Relaxed structures: LiMnAs

Biaxial strain was applied to LiMnAs in the (100) plane. Positive strain is tensile. The atoms and the rest of the lattice relaxed, so that the only stress is the imposed one.

LiMnAs (P4/nmm), -1% biaxial strain in the (100) plane, spin-polarized, relaxed in PBEsol (VASP):
{"group": "Pmmn", "origin": 2, "cell": {"a": 4.029, "b": 4.091, "c": 5.978}, "sites": [["As", "2b", 0.25, 0.75, 0.2326], ["Li", "2a", 0.25, 0.25, 0.4986], ["Mn", "2a", 0.25, 0.25, 0.0026]]}

LiMnAs (P4/nmm), -0.5% biaxial strain in the (100) plane, spin-polarized, relaxed in PBEsol (VASP):
{"group": "Pmmn", "origin": 2, "cell": {"a": 4.049, "b": 4.081, "c": 6.008}, "sites": [["As", "2b", 0.25, 0.75, 0.232], ["Li", "2a", 0.25, 0.25, 0.4993], ["Mn", "2a", 0.25, 0.25, 0.0013]]}

LiMnAs (P4/nmm), +0.5% biaxial strain in the (100) plane, spin-polarized, relaxed in PBEsol (VASP):
{"group": "Pmmn", "origin": 2, "cell": {"a": 4.058, "b": 4.09, "c": 6.069}, "sites": [["As", "2b", 0.25, 0.75, 0.231], ["Li", "2a", 0.25, 0.25, 0.4993], ["Mn", "2a", 0.25, 0.25, 0.0013]]}

LiMnAs (P4/nmm), +1% biaxial strain in the (100) plane, spin-polarized, relaxed in PBEsol (VASP):
{"group": "Pmmn", "origin": 2, "cell": {"a": 4.047, "b": 4.11, "c": 6.099}, "sites": [["As", "2b", 0.25, 0.75, 0.2304], ["Li", "2a", 0.25, 0.25, 0.4986], ["Mn", "2a", 0.25, 0.25, 0.0026]]}

LiMnAs (P4/nmm), +1% biaxial strain in the (100) plane, other dimensions held, spin-polarized, relaxed in PBEsol (VASP):
{"group": "Pmmn", "origin": 2, "cell": {"a": 4.07, "b": 4.11, "c": 6.099}, "sites": [["As", "2b", 0.25, 0.75, 0.2301], ["Li", "2a", 0.25, 0.25, 0.4992], ["Mn", "2a", 0.25, 0.25, 0.0017]]}
